Relaxed structures: InAlPSb

Films of InAlPSb with (11-20) faces were cut to different thicknesses. Each has the bulk's composition, and bare surfaces. Indices refer to the conventional cell of the ordered crystal (R3m). The in-plane lattice was held at the bulk's, and all atoms relaxed.

InAlPSb (R3m), relaxed in PBEsol:
{"group": "R3m", "cell": {"a": 4.212, "c": 21.066}, "sites": [["Al", "3a", 0, 0, 0.0074], ["In", "3a", 0, 0, 0.4909], ["P", "3a", 0, 0, 0.37], ["Sb", "3a", 0, 0, 0.8817]]}

The (11-20) surface of InAlPSb (R3m), 4.2 Å film, relaxed in PBEsol:
8
Lattice="7.4311 -0.0003 0 -2.3868 6.8934 0 0 0 15.1058" pbc="T T F"
Sb 1.014 4.383 5.945
P 6.08 1.067 6.597
Al -1.037 3.295 7.269
In 1.577 6.764 7.311
In 2.771 3.317 7.795
Al -2.231 6.742 7.837
P 4.886 4.514 8.509
Sb 2.208 0.937 9.161

The (11-20) surface of InAlPSb (R3m), 6.3 Å film, relaxed in PBEsol:
12
Lattice="7.4311 -0.0003 0 -2.3868 6.8934 0 0 0 17.2116" pbc="T T F"
Sb 1.229 4.142 6.018
P 6.277 0.966 6.524
In 1.609 6.796 6.761
Al -1.083 3.261 7.066
Al 7.092 0.122 8.606
Sb 2.204 0.948 8.606
In 2.417 3.735 8.606
P 4.943 4.497 8.606
Al -1.083 3.261 10.145
In 1.609 6.796 10.451
P 6.277 0.966 10.688
Sb 1.229 4.142 11.193

The (11-20) surface of InAlPSb (R3m), 8.4 Å film, relaxed in PBEsol:
16
Lattice="7.4311 -0.0003 0 -2.3868 6.8934 0 0 0 19.3174" pbc="T T F"
Sb 1.167 4.188 5.819
P 6.275 0.958 6.686
In 1.623 6.707 6.936
Al -0.965 3.264 7.193
In 2.562 3.61 8.215
P 4.977 4.452 8.622
Al 7.166 0.043 8.667
Sb 2.279 0.905 8.794
Sb 1.086 4.352 10.523
P 6.171 1.005 10.696
Al 5.973 3.49 10.65
In 3.756 0.164 11.102
Al -2.158 6.711 12.124
In 2.817 3.26 12.382
P 5.082 4.404 12.631
Sb 2.36 0.741 13.498

The (11-20) surface of InAlPSb (R3m), 10.5 Å film, relaxed in PBEsol:
20
Lattice="7.4311 -0.0003 0 -2.3868 6.8934 0 0 0 21.4232" pbc="T T F"
Sb 1.213 4.099 5.901
P 6.322 0.958 6.694
In 1.691 6.687 6.771
Al -0.967 3.254 7.25
In 2.542 3.616 8.37
Sb 2.276 0.878 8.516
Al 7.19 0.046 8.695
P 4.981 4.45 8.717
In 3.798 0.157 10.712
P 6.22 0.977 10.712
Al 5.984 3.462 10.712
Sb 1.128 4.292 10.712
Al 7.19 0.046 12.728
P 4.981 4.45 12.706
Sb 2.276 0.878 12.907
In 2.542 3.616 13.053
Al -0.967 3.254 14.173
P 6.322 0.958 14.73
In 1.691 6.687 14.652
Sb 1.213 4.099 15.522
